GdNiSn (Pnma)

The starting structure is Crystallography Open Database 1522797.

VASP relaxed the atoms and the lattice in PBE+U, with PBE PAW potentials (Ni_pv, Sn_d, Gd), a 520 eV cutoff, Gaussian smearing of 0.1 eV, U = 6 eV on Gd f and 4×6×4 k-points along the computed cell's own vectors. The spins are collinear and spin–orbit coupling is left out, so no moment has an orbital part. An atom's moment is the part within a sphere round it, so the atoms' moments needn't add up to the cell's. In a test, a search of spin orders like the one below ended with antiparallel spins for three in four known antiferromagnets, and with parallel ones for seven in eight ferromagnets.

Computing times, on virtual CPUs of a shared server
Method | k-points | Work | Runs | Total CPU time
PBE+U (VASP) | 4×6×4 | 1 cell of 12 atoms, relaxed | 8 | 43 h
A total includes any relaxation, mostly from another method's geometry, and further runs for band edges, spin states, other properties or references, whose cells and meshes can differ.

The PBE+U formation energy is against the pure elements, each relaxed by the same method, and has no fitted corrections. In a test on known compounds, such values lay typically 0.05 eV per atom from measured enthalpies, and over 0.18 in one case of ten. It doesn't show whether the crystal is stable against other compounds.

The crystal is orthorhombic (Pnma). Its 12-atom cell in fractional coordinates:
a, b, c = 7.259, 4.505, 7.701 Å; α, β, γ = 90°, 90°, 90°
Ni 0.2002 0.25 0.0867
Ni 0.2998 0.75 0.5867
Ni 0.7002 0.25 0.4133
Ni 0.7998 0.75 0.9133
Sn 0.3146 0.25 0.4138
Sn 0.1854 0.75 0.9138
Sn 0.8146 0.25 0.0862
Sn 0.6854 0.75 0.5862
Gd 0.9842 0.25 0.6987
Gd 0.5158 0.75 0.1987
Gd 0.4842 0.25 0.8013
Gd 0.0158 0.75 0.3013

Spin moments in μB, in the same order of atoms:
PBE+U: 0.03 0.03 −0.03 −0.03 0.00 0.00 0.00 0.00 6.92 6.92 −6.92 −6.92

Net spin moment of the 12-atom cell: PBE+U gives 0.00 μB
Formation energy: PBE+U gives −0.632 eV/atom
Volume: PBE+U gives 20.99 Å³ per atom

In PBE+U the state given has antiparallel spins that cancel, and no gap or one of under 0.1 eV. Its spins started with sizes of 7 μB on Gd. The crystal was first relaxed from a start with the spin of Gd opposed to those of the 3d metals, and two other patterns of signs were then tried at that geometry. The lower lay 2 meV per atom of Gd below the first state, so it was relaxed in its turn and is the one given. The first had parallel spins, with a net moment of 28.69 μB for this cell. So small a difference leaves the true order open. The relaxation kept the symmetry of the atoms and their starting spins. Any distortions of under 0.02 Å were then averaged out.

The measured lattice constant a is 7.237 Å (Rossi et al., 1985), while PBE+U gives 7.259 Å. The measured lattice constant b is 4.48 Å (Rossi et al., 1985), while PBE+U gives 4.505 Å. The measured lattice constant c is 7.683 Å (Rossi et al., 1985), while PBE+U gives 7.701 Å.